Crystal record: LaFe4Sb12 (Im-3)

The starting structure is Materials Project mp-30073.

Method
VASP relaxed the atoms and the lattice in PBE, with PBE PAW potentials (Fe_pv, Sb, La), a 520 eV cutoff, Gaussian smearing of 0.1 eV and 4×4×4 k-points along the computed cell's own vectors. The spins are collinear and spin–orbit coupling is left out, so no moment has an orbital part. An atom's moment is the part within a sphere round it, so the atoms' moments needn't add up to the cell's. In a test, a search of spin orders like the one below ended with antiparallel spins for three in four known antiferromagnets, and with parallel ones for seven in eight ferromagnets.

Computing times, on virtual CPUs of a shared Intel Xeon server
Method | k-points | Work | Runs | Total CPU time
PBE (VASP) | 4×4×4 | 1 cell of 17 atoms, relaxed | 4 | 1.8 h
A total includes any relaxation, mostly from another method's geometry, and further runs for band edges, spin states, other properties or references, whose cells and meshes can differ.

The PBE formation energy is against the pure elements, each relaxed by the same method, and has no fitted corrections. In a test on known compounds, such values lay typically 0.05 eV per atom from measured enthalpies, and over 0.18 in one case of ten. It doesn't show whether the crystal is stable against other compounds.

Structure
The crystal is cubic (Im-3). Its 17-atom cell in extended XYZ format, in Å:
17
Lattice="-4.5919 4.5919 4.5919 4.5919 -4.5919 4.5919 4.5919 4.5919 -4.5919" pbc="T T T"
Fe 2.296 2.296 2.296
Fe -2.296 2.296 2.296
Fe 2.296 -2.296 2.296
Fe 2.296 2.296 -2.296
Sb 4.592 -1.515 3.094
Sb 3.077 1.497 0
Sb 1.497 0 6.107
Sb 3.094 4.592 1.515
Sb 4.592 1.515 3.094
Sb 0 6.107 1.497
Sb 3.094 4.592 -1.515
Sb -1.515 3.094 4.592
Sb 0 3.077 1.497
Sb 1.497 0 3.077
Sb 6.107 1.497 0
Sb 1.515 3.094 4.592
La 0 0 0

Spin moments in μB, in the same order of atoms:
PBE: 0.32 0.32 0.32 0.32 −0.01 −0.01 −0.01 −0.01 −0.01 −0.01 −0.01 −0.01 −0.01 −0.01 −0.01 −0.01 −0.05

Results
Property | Method and value
Net spin moment of the 17-atom cell | PBE gives 0.96 μB
Formation energy | PBE gives −0.226 eV/atom
Volume | PBE gives 22.78 Å³ per atom

In PBE the state given has parallel spins, and no gap or one of under 0.1 eV. Its spins started with sizes of 3 μB on Fe. The crystal was first relaxed from a start with parallel spins, and two other patterns of signs were then tried at that geometry. The first state is the one given. The nearest other had antiparallel spins that cancel, and lay 7 meV per atom of Fe above it. So small a difference leaves the true order open. The relaxation kept the symmetry of the atoms and their starting spins. Any distortions of under 0.02 Å were then averaged out.

Experiment
The measured lattice constant a is 9.1395 Å (quoted by Sales, 2002; the middle of 4 reports), while PBE gives 9.184 Å.